Relaxed structures: Si4GeSn3

One point defect at a time was put into Si4GeSn3: Ge-on-Si antisite (site 2 of 4); Ge vacancy. The perfect cell has 32 atoms. Its lattice was held, and the atoms relaxed.

Si4GeSn3 (P3m1), relaxed in r2SCAN (VASP):
{"group": "P3m1", "cell": {"a": 4.15, "c": 13.761}, "sites": [["Ge", "1b", "1/3", "2/3", 0.9594], ["Si", "1b", "1/3", "2/3", 0.3035], ["Si", "1b", "1/3", "2/3", 0.4758], ["Si", "1c", "2/3", "1/3", 0.5277], ["Si", "1c", "2/3", "1/3", 0.7], ["Sn", "1b", "1/3", "2/3", 0.7673], ["Sn", "1c", "2/3", "1/3", 0.0302], ["Sn", "1c", "2/3", "1/3", 0.236]]}

Si4GeSn3 (P3m1), relaxed in PBEsol (VASP):
{"group": "P3m1", "cell": {"a": 4.138, "c": 13.714}, "sites": [["Ge", "1b", "1/3", "2/3", 0.9591], ["Si", "1b", "1/3", "2/3", 0.3038], ["Si", "1b", "1/3", "2/3", 0.4766], ["Si", "1c", "2/3", "1/3", 0.5268], ["Si", "1c", "2/3", "1/3", 0.6995], ["Sn", "1b", "1/3", "2/3", 0.767], ["Sn", "1c", "2/3", "1/3", 0.0308], ["Sn", "1c", "2/3", "1/3", 0.2363]]}

A neutral Ge-on-Si antisite (site 2 of 4) in Si4GeSn3 (P3m1), 32-atom cell, relaxed in r2SCAN (VASP):
{"group": "P3m1", "cell": {"a": 8.3, "c": 13.761}, "sites": [["Ge", "1a", 0, 0, 0.4725], ["Ge", "1b", "1/3", "2/3", 0.0412], ["Ge", "3d", 0.3336, 0.1668, 0.0402], ["Si", "1a", 0, 0, 0.2969], ["Si", "1b", "1/3", "2/3", 0.5243], ["Si", "1b", "1/3", "2/3", 0.6966], ["Si", "3d", 0.3341, 0.1671, 0.697], ["Si", "3d", 0.3379, 0.169, 0.525], ["Si", "3d", 0.5001, 0.0003, 0.3001], ["Si", "3d", 0.5004, 0.0007, 0.4724], ["Sn", "1a", 0, 0, 0.7635], ["Sn", "1a", 0, 0, 0.9695], ["Sn", "1b", "1/3", "2/3", 0.2332], ["Sn", "3d", 0.0003, 0.5002, 0.7644], ["Sn", "3d", 0.0005, 0.5002, 0.9698], ["Sn", "3d", 0.334, 0.167, 0.232]]}

A neutral Ge-on-Si antisite (site 2 of 4) in Si4GeSn3 (P3m1), 32-atom cell, relaxed in PBEsol (VASP):
{"group": "P3m1", "cell": {"a": 8.276, "c": 13.714}, "sites": [["Ge", "1a", 0, 0, 0.4734], ["Ge", "1b", "1/3", "2/3", 0.0418], ["Ge", "3d", 0.3336, 0.1668, 0.0403], ["Si", "1a", 0, 0, 0.2975], ["Si", "1b", "1/3", "2/3", 0.5231], ["Si", "1b", "1/3", "2/3", 0.6959], ["Si", "3d", 0.3345, 0.1672, 0.6968], ["Si", "3d", 0.3385, 0.1693, 0.5244], ["Si", "3d", 0.5003, 0.0007, 0.3006], ["Si", "3d", 0.5006, 0.0012, 0.4732], ["Sn", "1a", 0, 0, 0.763], ["Sn", "1a", 0, 0, 0.9687], ["Sn", "1b", "1/3", "2/3", 0.2339], ["Sn", "3d", 0.0007, 0.5003, 0.7642], ["Sn", "3d", 0.0008, 0.5004, 0.9692], ["Sn", "3d", 0.334, 0.167, 0.2321]]}

A neutral Ge vacancy in Si4GeSn3 (P3m1), 32-atom cell, relaxed in r2SCAN (VASP):
{"group": "P3m1", "cell": {"a": 8.3, "c": 13.761}, "sites": [["Ge", "3d", 0.0052, 0.5026, 0.0402], ["Si", "1a", 0, 0, 0.5237], ["Si", "1a", 0, 0, 0.6955], ["Si", "1c", "2/3", "1/3", 0.3], ["Si", "1c", "2/3", "1/3", 0.4721], ["Si", "3d", 0.0005, 0.5003, 0.6971], ["Si", "3d", 0.1629, 0.3258, 0.2973], ["Si", "3d", 0.1658, 0.3316, 0.4704], ["Si", "3d", 0.5003, 0.0006, 0.5242], ["Sn", "1a", 0, 0, 0.2115], ["Sn", "1c", "2/3", "1/3", 0.7657], ["Sn", "1c", "2/3", "1/3", 0.9729], ["Sn", "3d", 0.0014, 0.5007, 0.2325], ["Sn", "3d", 0.1492, 0.2984, 0.9767], ["Sn", "3d", 0.1661, 0.3322, 0.7675]]}

A neutral Ge vacancy in Si4GeSn3 (P3m1), 32-atom cell, relaxed in PBEsol (VASP):
{"group": "P3m1", "cell": {"a": 8.276, "c": 13.714}, "sites": [["Ge", "3d", 0.0108, 0.5054, 0.0375], ["Si", "1a", 0, 0, 0.5228], ["Si", "1a", 0, 0, 0.6949], ["Si", "1c", "2/3", "1/3", 0.2999], ["Si", "1c", "2/3", "1/3", 0.4727], ["Si", "3d", 0.001, 0.5005, 0.6979], ["Si", "3d", 0.1619, 0.3238, 0.2968], ["Si", "3d", 0.1659, 0.3317, 0.4703], ["Si", "3d", 0.5001, 0.0001, 0.5241], ["Sn", "1a", 0, 0, 0.2057], ["Sn", "1c", "2/3", "1/3", 0.7677], ["Sn", "1c", "2/3", "1/3", 0.9754], ["Sn", "3d", 0.0018, 0.5009, 0.2307], ["Sn", "3d", 0.1395, 0.279, 0.9796], ["Sn", "3d", 0.1655, 0.331, 0.7698]]}
